Computed properties of Ta4Ti2C3N3 (P-62m)

This crystal was derived from Ta2NbN3 (P-62m; itself made from TaN by substitution) by making a 1 + 1 superlattice of N and C (0001) planes, then replacing Nb by Ti.

Structure relaxed by PBEsol in the program Quantum ESPRESSO. Relaxed separately: the machine-learned potential SevenNet-l3i5.

Computing times, on virtual CPUs of a shared server
Method | k-points | One run
PBEsol (Quantum ESPRESSO) | 8×8×6 | 1.9 min on 8 CPUs
r2SCAN (VASP) | 8×8×6 | not given
SevenNet-l3i5 | n/a | 1.4 s on 1 CPU
One run is the wall time to compute the 12-atom cell from scratch, at fixed geometry with those k-points, plus any analysis of its bands, orbitals and charges, which differs between methods.

The density of states is a broadened average over interpolated bands, and can be 20% or more from the value at the Fermi level itself. The formation energy's elemental references include diamond-cubic C.

The crystal is hexagonal (P-62m). Its primitive cell in POSCAR format:
Ta4Ti2C3N3
1.0
5.1288 0 0
-2.5644 4.4417 0
0 0 5.6204
C N Ti Ta
3 3 2 4
Direct
0.6636 0.6636 0
0 0.3364 0
0.3364 0 0
0.6673 0.6673 0.5
0 0.3327 0.5
0.3327 0 0.5
0 0 0.2519
0 0 0.7481
0.6667 0.3333 0.2469
0.6667 0.3333 0.7531
0.3333 0.6667 0.2469
0.3333 0.6667 0.7531

At 0 K, SevenNet-l3i5 finds no imaginary vibration in a supercell of 48 atoms.

Formation energy (eV/atom): PBEsol gives −0.833, SevenNet-l3i5 gives −0.787
Volume per atom (Å³): PBEsol gives 10.67, SevenNet-l3i5 gives 10.97
Bulk modulus (GPa): SevenNet-l3i5 gives 286
Density of states within 0.4 eV of E_F (states/eV per atom): PBEsol gives 0.69

It has no band gap in PBEsol, and the states at the Fermi level are mainly Ta d and Ti d.